TaMo2Cu2Al6 (Cm)

The starting structure is that of Mo3Al8 (C2/m), with 1/4 of the Al replaced by Cu and 1/3 of the Mo replaced by Ta in one ordered arrangement.

We optimised the atoms and lattice with plane-wave PBE in VASP, keeping the symmetry. For comparison we relaxed it with the machine-learned potential PET-OMat-S and revTPSS (VASP).

Computing times, on virtual CPUs of a shared server
Method | k-points | One run
PBE (VASP) | 9×9×3 | 7.3 min on 2 CPUs
revTPSS (VASP) | 9×9×3 | 5.9 min on 16 CPUs
PET-OMat-S | n/a | under 1 s on 1 CPU
One run is the wall time to compute the 11-atom cell from scratch, at fixed geometry with those k-points, plus any analysis of its bands, orbitals and charges, which differs between methods.

The density of states is a broadened average over interpolated bands, and can be 20% or more from the value at the Fermi level itself.

Method | Formation energy (eV/atom) | Volume per atom (Å³) | Bulk modulus (GPa) | Density of states within 0.4 eV of E_F (states/eV per atom)
PBE | −0.157 | 15.04 | n/a | 0.47
PET-OMat-S | −0.145 | 14.98 | 137 | n/a
revTPSS | n/a | 14.64 | n/a | 0.46

It has no band gap in PBE, and the states at the Fermi level are mainly Mo d and Ta d. The force field EAM has no result, as it relaxes the parent to another structure.

At 0 K, PET-OMat-S finds no imaginary vibration in a supercell of 44 atoms.

Monoclinic, Cm (No. 8), with a = 9.411 Å, b = 3.706 Å, c = 9.729 Å, β = 102.9°
Al 2a (0.272, 0, 0.903), 2a (0.448, 0, 0.178), 2a (0.549, 0, 0.817), 2a (0.194, 0, 0.267), 2a (0.354, 0, 0.561), 2a (0.646, 0, 0.459)
Cu 2a (0.735, 0, 0.091), 2a (0.804, 0, 0.726)
Mo 2a (0.075, 0, 0.633), 2a (0.922, 0, 0.370)
Ta 2a (0.002, 0, 0.997)